Monoclinic NbTi2Mo2S10 from first principles

The starting structure is that of MoS2 (R3m), with 2/5 of the Mo replaced by Ti and 1/5 of the Mo replaced by Nb in one ordered arrangement.

Method
The geometry is from r2SCAN+D3(BJ) (our DFT code, 500 eV cutoff) under symmetry constraints. Single-point runs followed with the hybrid HSE06+D3(BJ) (our DFT code). Values from rVV10 (our DFT code) follow a separate relaxation.

Computing times, on virtual CPUs of a shared AMD EPYC server
Method | k-points | One run
r2SCAN+D3(BJ) (our DFT code) | 10×5×10 | 84 s on 4 CPUs
r2SCAN+D3(BJ) (VASP) | 10×5×10 | not given
rVV10 (our DFT code) | 10×5×10 | 2.1 min on 2 CPUs
r2SCAN+D3(BJ)-ATM (our DFT code) | 10×5×10 | 2.2 min on 2 CPUs
HSE06+D3(BJ) (our DFT code) | 10×5×10 | 2.3 min on 16 CPUs
HSE03 (our DFT code) | 10×5×10 | 96 s on 16 CPUs
One run is the wall time to compute the 15-atom cell from scratch, at fixed geometry with those k-points, plus any analysis of its bands, orbitals and charges, which differs between methods.

The formation energy's elemental references include the S8 molecule. HSE06+D3(BJ) tends to make a metal's bands too wide and its moments too large, so a GGA is often nearer to measurement. The density of states is a broadened average over interpolated bands, and can be 20% or more from the value at the Fermi level itself.

Structure
The crystal is monoclinic (Cm). Its primitive cell in POSCAR format:
NbTi2Mo2S10
1.0
0 3.2486 0
-1.1943 0 6.1831
13.7103 -1.6243 0.6101
S Ti Nb Mo
10 2 1 2
Direct
0.8836 0.5142 0.7673
0.8497 0.9527 0.6993
0.285 0.316 0.57
0.2512 0.7559 0.5025
0.6831 0.1161 0.3662
0.6497 0.5511 0.2995
0.0827 0.9044 0.1655
0.0477 0.3586 0.0954
0.4839 0.7181 0.9678
0.4504 0.1522 0.9007
0.3985 0.7983 0.7969
0.2019 0.4049 0.4039
0.5973 0.1962 0.1946
0.0007 0.0026 0.0013
0.8006 0.6007 0.6011

Properties
Property | r2SCAN+D3(BJ) | HSE06+D3(BJ) | rVV10
Formation energy (eV/atom) | −1.201 | n/a | −1.095
Volume per atom (Å³) | 18.52 | n/a | 19.07
Density of states within 0.4 eV of E_F (states/eV per atom) | 0.47 | 0.30 | 0.55

It has no band gap in r2SCAN+D3(BJ), and the states at the Fermi level are mainly Mo d, Ti d and S p. It has none in HSE06+D3(BJ) or HSE03 either.